Relaxed structures: MgCd2S3

Films of MgCd2S3 were cut with (001) or (010) faces. Each has the bulk's composition, and bare surfaces. Indices refer to the conventional cell of the ordered crystal (Immm). On the cubic axes of the simpler crystal in which Mg and Cd aren't told apart, (001) is of the type {110} and (010) is of the type {100}. The in-plane lattice was held at the bulk's, and all atoms relaxed.

MgCd2S3 (Immm), relaxed in HSE06:
{"group": "Immm", "cell": {"a": 3.801, "b": 5.376, "c": 11.419}, "sites": [["Cd", "4i", 0, 0, 0.3325], ["Mg", "2a", 0, 0, 0], ["S", "2d", 0, 0.5, 0], ["S", "4j", 0, 0.5, 0.3404]]}

The (001) surface of MgCd2S3 (Immm), 11.3 Å film, relaxed in HSE06:
12
Lattice="3.8006 0 0 0 5.3763 0 0 0 22.4593" pbc="T T F"
S 0 2.688 6.496
Cd 0 0 6.67
Mg 1.9 2.688 8.148
S 1.9 0 8.389
S 0 2.688 10.173
Cd 0 0 10.422
Cd 1.9 2.688 12.037
S 1.9 0 12.286
S 0 2.688 14.071
Mg 0 0 14.312
Cd 1.9 2.688 15.789
S 1.9 0 15.963

The (001) surface of MgCd2S3 (Immm), 11.3 Å film, relaxed in PBEsol:
12
Lattice="3.7758 0 0 0 5.3335 0 0 0 22.4593" pbc="T T F"
S 0 2.667 6.534
Cd 0 0 6.695
Mg 1.888 2.667 8.194
S 1.888 0 8.424
S 0 2.667 10.191
Cd 0 0 10.417
Cd 1.888 2.667 12.042
S 1.888 0 12.268
S 0 2.667 14.035
Mg 0 0 14.265
Cd 1.888 2.667 15.764
S 1.888 0 15.925

The (001) surface of MgCd2S3 (Immm), 11.3 Å film, relaxed in r2SCAN:
12
Lattice="3.8034 0 0 0 5.3809 0 0 0 22.4593" pbc="T T F"
S 0 2.69 6.502
Cd 0 0 6.656
Mg 1.902 2.69 8.162
S 1.902 0 8.389
S 0 2.69 10.177
Cd 0 0 10.408
Cd 1.902 2.69 12.051
S 1.902 0 12.283
S 0 2.69 14.07
Mg 0 0 14.297
Cd 1.902 2.69 15.803
S 1.902 0 15.957

The (010) surface of MgCd2S3 (Immm), 10.7 Å film, relaxed in HSE06:
24
Lattice="11.4194 0 0 0 3.8006 0 0 0 21.0016" pbc="T T F"
S 0 0 6.438
S 3.879 0 6.396
S 7.541 0 6.396
Cd 1.925 1.9 6.566
Cd 9.495 1.9 6.566
Mg 5.71 1.9 6.702
Mg 0 0 9.081
Cd 3.782 0 9.072
Cd 7.637 0 9.072
S 1.819 1.9 9.195
S 5.71 1.9 9.206
S 9.601 1.9 9.195
S 0 0 11.796
S 3.891 0 11.807
S 7.528 0 11.807
Cd 1.928 1.9 11.929
Mg 5.71 1.9 11.921
Cd 9.492 1.9 11.929
Mg 0 0 14.3
Cd 3.785 0 14.436
Cd 7.635 0 14.436
S 1.831 1.9 14.606
S 5.71 1.9 14.564
S 9.588 1.9 14.606

The (010) surface of MgCd2S3 (Immm), 10.7 Å film, relaxed in PBEsol:
24
Lattice="11.3233 0 0 0 3.7758 0 0 0 21.0016" pbc="T T F"
S 3.831 0 6.417
S 7.492 0 6.417
S 0 0 6.463
Cd 1.904 1.888 6.605
Cd 9.419 1.888 6.605
Mg 5.662 1.888 6.718
Mg 0 0 9.096
Cd 3.751 0 9.076
Cd 7.572 0 9.076
S 1.817 1.888 9.215
S 5.662 1.888 9.221
S 9.506 1.888 9.215
S 0 0 11.78
S 3.845 0 11.787
S 7.479 0 11.787
Cd 1.911 1.888 11.925
Mg 5.662 1.888 11.906
Cd 9.412 1.888 11.925
Mg 0 0 14.283
Cd 3.758 0 14.397
Cd 7.566 0 14.397
S 5.662 1.888 14.539
S 1.831 1.888 14.585
S 9.493 1.888 14.585

The (010) surface of MgCd2S3 (Immm), 10.7 Å film, relaxed in r2SCAN:
24
Lattice="11.4306 0 0 0 3.8034 0 0 0 21.0016" pbc="T T F"
S 0 0 6.435
S 3.88 0 6.39
S 7.55 0 6.39
Cd 1.926 1.902 6.561
Cd 9.505 1.902 6.561
Mg 5.715 1.902 6.688
Mg 0 0 9.09
Cd 3.785 0 9.076
Cd 7.646 0 9.076
S 1.821 1.902 9.196
S 5.715 1.902 9.198
S 9.609 1.902 9.196
S 0 0 11.804
S 3.894 0 11.806
S 7.537 0 11.806
Cd 1.93 1.902 11.926
Mg 5.715 1.902 11.912
Cd 9.5 1.902 11.926
Mg 0 0 14.314
Cd 3.79 0 14.441
Cd 7.641 0 14.441
S 1.835 1.902 14.611
S 5.715 1.902 14.567
S 9.596 1.902 14.611
